Relaxed structures: MnCoPtNi

In MnCoPtNi, one Pt atom in 8 was replaced by Al or Cu. All runs used one cell of 32 atoms, in which the atoms and the lattice relaxed.

MnCoPtNi (Pmmm), spin-polarized, relaxed in r2SCAN:
{"group": "Pmmm", "cell": {"a": 3.655, "b": 3.746, "c": 3.765}, "sites": [["Co", "1g", 0, 0.5, 0.5], ["Mn", "1a", 0, 0, 0], ["Ni", "1f", 0.5, 0.5, 0], ["Pt", "1d", 0.5, 0, 0.5]]}

Al substituting for Pt in MnCoPtNi (Pmmm), 1 in 8, spin-polarized, relaxed in PBEsol:
{"group": "Fmmm", "cell": {"a": 7.37, "b": 14.204, "c": 14.446}, "sites": [["Al", "4b", 0, 0, 0.5], ["Co", "16k", 0.25, 0.1247, 0.25], ["Co", "16o", 0.2488, 0.1226, 0.5], ["Mn", "16j", 0.25, 0.25, 0.1248], ["Mn", "16n", 0.2477, 0, 0.1252], ["Ni", "16m", 0, 0.123, 0.3766], ["Ni", "16m", 0, 0.1252, 0.1251], ["Pt", "4a", 0, 0, 0], ["Pt", "8c", 0, 0.25, 0.25], ["Pt", "8h", 0, 0.2486, 0.5], ["Pt", "8i", 0, 0, 0.2513]]}

Al substituting for Pt in MnCoPtNi (Pmmm), 1 in 8, spin-polarized, relaxed in r2SCAN (second run):
{"group": "Fmmm", "cell": {"a": 7.345, "b": 14.827, "c": 15.037}, "sites": [["Al", "4a", 0, 0, 0], ["Co", "16k", 0.25, 0.1251, 0.25], ["Co", "16o", 0.2492, 0.1236, 0.5], ["Mn", "16j", 0.25, 0.25, 0.1247], ["Mn", "16n", 0.2478, 0, 0.3747], ["Ni", "16m", 0, 0.1231, 0.1228], ["Ni", "16m", 0, 0.1251, 0.3749], ["Pt", "4b", 0, 0, 0.5], ["Pt", "8c", 0, 0.25, 0.25], ["Pt", "8h", 0, 0.2492, 0], ["Pt", "8i", 0, 0, 0.2485]]}

Cu substituting for Pt in MnCoPtNi (Pmmm), 1 in 8, spin-polarized, relaxed in r2SCAN:
{"group": "Fmmm", "cell": {"a": 7.295, "b": 14.896, "c": 15.029}, "sites": [["Co", "16k", 0.25, 0.1248, 0.25], ["Co", "16o", 0.2464, 0.1236, 0.5], ["Cu", "4b", 0, 0, 0.5], ["Mn", "16j", 0.25, 0.25, 0.1247], ["Mn", "16n", 0.2471, 0, 0.3762], ["Ni", "16m", 0, 0.1239, 0.3767], ["Ni", "16m", 0, 0.1245, 0.1249], ["Pt", "4a", 0, 0, 0], ["Pt", "8c", 0, 0.25, 0.25], ["Pt", "8h", 0, 0.2496, 0], ["Pt", "8i", 0, 0, 0.25]]}

Cu substituting for Pt in MnCoPtNi (Pmmm), 1 in 8, spin-polarized, relaxed in PBEsol:
{"group": "Fmmm", "cell": {"a": 7.342, "b": 14.268, "c": 14.382}, "sites": [["Co", "16k", 0.25, 0.1247, 0.25], ["Co", "16o", 0.2475, 0.1232, 0], ["Cu", "4a", 0, 0, 0], ["Mn", "16j", 0.25, 0.25, 0.1248], ["Mn", "16n", 0.2482, 0, 0.1239], ["Ni", "16m", 0, 0.123, 0.1229], ["Ni", "16m", 0, 0.1248, 0.3751], ["Pt", "4b", 0, 0, 0.5], ["Pt", "8c", 0, 0.25, 0.25], ["Pt", "8h", 0, 0.2496, 0], ["Pt", "8i", 0, 0, 0.2496]]}
